Crystal record: Sc3Pt4Zn2 (C2/m)

This crystal was built from Sc3Pd4Zn2 (C2/m) by replacing Pd by Pt.

r2SCAN: meta-GGA DFT (our DFT code), gave the structure
HSE06: hybrid DFT (our DFT code), relaxed for itself
PBEsol: plane-wave DFT (our DFT code), relaxed for itself
HISS+SOC: hybrid DFT (our DFT code), relaxed for itself

Computing times, on virtual CPUs of a shared AMD EPYC server
Method | k-points | One run
r2SCAN (our DFT code) | 9×9×4 | 1.8 min on 1 CPU
PBEsol (our DFT code) | 9×9×4 | 64 s on 1 CPU
r2SCAN+rVV10 (our DFT code) | 9×9×4 | 59 s on 1 CPU
HSE06 (our DFT code) | 9×9×4 | 62 s on 8 CPUs
HISS+SOC (our DFT code) | 9×9×4 | 5 min on 16 CPUs
One run is the wall time to compute the 9-atom cell from scratch, at fixed geometry with those k-points, plus any analysis of its bands, orbitals and charges, which differs between methods.

HSE06 tends to make a metal's bands too wide and its moments too large, so a GGA is often nearer to measurement. HISS+SOC tends to make a metal's bands too wide and its moments too large, so a GGA is often nearer to measurement. HISS is a doubly range-separated hybrid on PBE, with exact exchange only at middle range. The density of states is a broadened average over interpolated bands, and can be 20% or more from the value at the Fermi level itself.

Monoclinic, C2/m (No. 12), with a = 7.833 Å, b = 4.653 Å, c = 8.508 Å, β = 100.7°
Sc 2a (0, 0, 0), 4i (0.369, 0, 0.241)
Zn 4i (0.266, 0, 0.586)
Pt 4i (0.046, 0, 0.325), 4i (0.680, 0, 0.101)

Property | Method and value
Formation energy (eV/atom) | r2SCAN gives −1.068, HSE06 gives −1.134, PBEsol gives −0.971
Volume per atom (Å³) | r2SCAN gives 16.93, HSE06 gives 17.00, PBEsol gives 16.51, HISS+SOC gives 16.85
Bulk modulus (GPa) | r2SCAN gives 127, PBEsol gives 135
Density of states at E_F (states/eV per atom) | r2SCAN gives 0.41, HSE06 gives 0.33, PBEsol gives 0.43, HISS+SOC gives 0.31
Shear modulus (GPa) | r2SCAN gives 41, PBEsol gives 42
Debye temperature from elasticity (K) | r2SCAN gives 248, PBEsol gives 250
Highest phonon at Γ (cm⁻¹) | PBEsol gives 273

It has no band gap in r2SCAN. It has none in HSE06 or HISS+SOC either. TM in the program VASP has no result, as its relaxation didn't settle in 14 steps.

At 0 K, PBEsol finds no imaginary vibration at the zone centre.